Relaxed structures: Zr

One point defect at a time was put into pure Zr: Zr vacancy; H interstitial. The perfect cell has 36 atoms. Its lattice was held, and the atoms relaxed.

A neutral Zr vacancy in Zr (P63/mmc), 36-atom cell, relaxed in PBE (Quantum ESPRESSO):
{"group": "P-6m2", "cell": {"a": 9.69, "c": 10.354}, "sites": [["Zr", "1b", 0, 0, 0.5], ["Zr", "1c", "1/3", "2/3", 0], ["Zr", "1d", "1/3", "2/3", 0.5], ["Zr", "1e", "2/3", "1/3", 0], ["Zr", "1f", "2/3", "1/3", 0.5], ["Zr", "6l", 0.3339, 0.0044, 0], ["Zr", "6m", 0.0023, 0.3329, 0.5], ["Zr", "6n", 0.1104, 0.5552, 0.2483], ["Zr", "6n", 0.1104, 0.2208, 0.2483], ["Zr", "6n", 0.4426, 0.2213, 0.2514]]}

A neutral H interstitial in Zr (P63/mmc), 36-atom cell, relaxed in PBE (Quantum ESPRESSO):
{"group": "P-3m1", "cell": {"a": 9.69, "c": 10.354}, "sites": [["H", "1a", 0, 0, 0], ["Zr", "6i", 0.1107, 0.5553, 0.3741], ["Zr", "6i", 0.1108, 0.2217, 0.3746], ["Zr", "6i", 0.1119, 0.5559, 0.8738], ["Zr", "6i", 0.113, 0.2261, 0.8749], ["Zr", "6i", 0.2224, 0.4448, 0.6235], ["Zr", "6i", 0.2226, 0.4452, 0.1251]]}
